Relaxed structures: NbW3

Films of NbW3 with (110) faces were cut to different thicknesses. Each has the bulk's composition, and bare surfaces. The in-plane lattice was held at the bulk's, and all atoms relaxed.

NbW3 (Fm-3m), relaxed in r2SCAN:
{"group": "Fm-3m", "cell": {"a": 6.39}, "sites": [["Nb", "4a", 0, 0, 0], ["W", "4b", 0, 0, 0.5], ["W", "8c", 0.25, 0.25, 0.25]]}

NbW3 (Fm-3m), relaxed in r2SCAN+SOC:
{"group": "Fm-3m", "cell": {"a": 6.392}, "sites": [["Nb", "4a", 0, 0, 0], ["W", "4b", 0, 0, 0.5], ["W", "8c", 0.25, 0.25, 0.25]]}

The (110) surface of NbW3 (Fm-3m), 4.5 Å film, relaxed in r2SCAN:
8
Lattice="4.5186 0 0 0 6.3903 0 0 0 15.247" pbc="T T F"
Nb 2.259 3.195 6.406
W 0 1.496 6.588
W 0 4.894 6.588
W 2.259 0 6.698
W 0 3.195 8.549
W 2.259 1.699 8.659
W 2.259 4.691 8.659
Nb 0 0 8.841

The (110) surface of NbW3 (Fm-3m), 4.5 Å film, relaxed in PBEsol:
8
Lattice="4.4939 0 0 0 6.3553 0 0 0 15.247" pbc="T T F"
Nb 2.247 3.178 6.427
W 0 1.494 6.596
W 0 4.861 6.596
W 2.247 0 6.694
W 0 3.178 8.553
W 2.247 1.683 8.651
W 2.247 4.672 8.651
Nb 0 0 8.82

The (110) surface of NbW3 (Fm-3m), 6.7 Å film, relaxed in r2SCAN:
12
Lattice="4.5186 0 0 0 6.3903 0 0 0 17.4939" pbc="T T F"
Nb 2.259 3.195 6.434
W 2.259 0 6.595
W 0 1.566 6.565
W 0 4.825 6.565
Nb 0 0 8.747
W 2.259 1.614 8.747
W 0 3.195 8.747
W 2.259 4.776 8.747
W 2.259 0 10.899
W 0 1.566 10.929
W 0 4.825 10.929
Nb 2.259 3.195 11.06

The (110) surface of NbW3 (Fm-3m), 6.7 Å film, relaxed in PBEsol:
12
Lattice="4.4939 0 0 0 6.3553 0 0 0 17.4939" pbc="T T F"
Nb 2.247 3.178 6.461
W 2.247 0 6.603
W 0 1.56 6.581
W 0 4.795 6.581
Nb 0 0 8.747
W 2.247 1.604 8.747
W 0 3.178 8.747
W 2.247 4.751 8.747
W 2.247 0 10.891
W 0 1.56 10.913
W 0 4.795 10.913
Nb 2.247 3.178 11.033

The (110) surface of NbW3 (Fm-3m), 9.0 Å film, relaxed in r2SCAN:
16
Lattice="4.5186 0 0 0 6.3903 0 0 0 19.7409" pbc="T T F"
Nb 2.259 3.195 6.436
W 2.259 0 6.604
W 0 1.566 6.573
W 0 4.824 6.573
W 2.259 1.603 8.734
W 0 3.195 8.706
W 2.259 4.788 8.734
Nb 0 0 8.767
W 2.259 0 11.035
W 0 1.593 11.007
Nb 2.259 3.195 10.973
W 0 4.798 11.007
W 0 3.195 13.136
W 2.259 1.629 13.168
W 2.259 4.761 13.168
Nb 0 0 13.305

The (110) surface of NbW3 (Fm-3m), 9.0 Å film, relaxed in PBEsol:
16
Lattice="4.4939 0 0 0 6.3553 0 0 0 19.7409" pbc="T T F"
Nb 2.247 3.178 6.47
W 2.247 0 6.617
W 0 1.559 6.594
W 0 4.796 6.594
W 2.247 1.593 8.744
W 0 3.178 8.719
W 2.247 4.762 8.744
Nb 0 0 8.773
W 2.247 0 11.022
W 0 1.585 10.997
Nb 2.247 3.178 10.968
W 0 4.771 10.997
W 2.247 1.618 13.147
W 0 3.178 13.124
W 2.247 4.737 13.147
Nb 0 0 13.271

The (110) surface of NbW3 (Fm-3m), 9.0 Å film, relaxed in r2SCAN+SOC:
16
Lattice="4.5201 0 0 0 6.3924 0 0 0 19.7409" pbc="T T F"
Nb 2.26 3.196 6.431
W 2.26 0 6.602
W 0 1.567 6.57
W 0 4.826 6.57
W 2.26 1.604 8.732
W 0 3.196 8.706
W 2.26 4.788 8.732
Nb 0 0 8.766
W 2.26 0 11.034
W 0 1.592 11.009
Nb 2.26 3.196 10.975
W 0 4.8 11.009
W 0 3.196 13.139
W 2.26 1.63 13.171
W 2.26 4.763 13.171
Nb 0 0 13.31
